Relaxed structures: Hf3Ru3BiAs2

Biaxial strain was applied to Hf3Ru3BiAs2 in the (0001) plane. Positive strain is tensile. The atoms and the rest of the lattice relaxed, so that the only stress is the imposed one.

Hf3Ru3BiAs2 (P3), +1.5% biaxial strain in the (0001) plane, relaxed in PBEsol (VASP):
{"group": "P3", "cell": {"a": 6.817, "c": 3.864}, "sites": [["As", "1b", "1/3", "2/3", 0.0088], ["As", "1c", "2/3", "1/3", 0.4896], ["Bi", "1a", 0, 0, 0.0092], ["Hf", "3d", 0.0839, 0.7183, 0.5083], ["Ru", "3d", 0.44, 0.0804, 0.9891]]}

Hf3Ru3BiAs2 (P3), +3% biaxial strain in the (0001) plane, relaxed in PBEsol (VASP):
{"group": "P3", "cell": {"a": 6.918, "c": 3.802}, "sites": [["As", "1b", "1/3", "2/3", 0.0002], ["As", "1c", "2/3", "1/3", 0.4997], ["Bi", "1a", 0, 0, 0.0001], ["Hf", "3d", 0.0815, 0.7146, 0.5002], ["Ru", "3d", 0.4406, 0.0786, 0.9998]]}

Hf3Ru3BiAs2 (P3), +4.5% biaxial strain in the (0001) plane, relaxed in PBEsol (VASP):
{"group": "P3", "cell": {"a": 7.019, "c": 3.742}, "sites": [["As", "1b", "1/3", "2/3", 0.9999], ["As", "1c", "2/3", "1/3", 0.5001], ["Bi", "1a", 0, 0, 0], ["Hf", "3d", 0.0792, 0.7119, 0.4999], ["Ru", "3d", 0.4413, 0.0767, 0.0001]]}

Hf3Ru3BiAs2 (P3), +4.5% biaxial strain in the (0001) plane, other dimensions held, relaxed in PBEsol (VASP):
{"group": "P3", "cell": {"a": 7.019, "c": 3.922}, "sites": [["As", "1b", "1/3", "2/3", 0.0003], ["As", "1c", "2/3", "1/3", 0.4997], ["Bi", "1a", 0, 0, 0.0002], ["Hf", "3d", 0.0808, 0.7077, 0.5003], ["Ru", "3d", 0.4448, 0.0754, 0.9997]]}
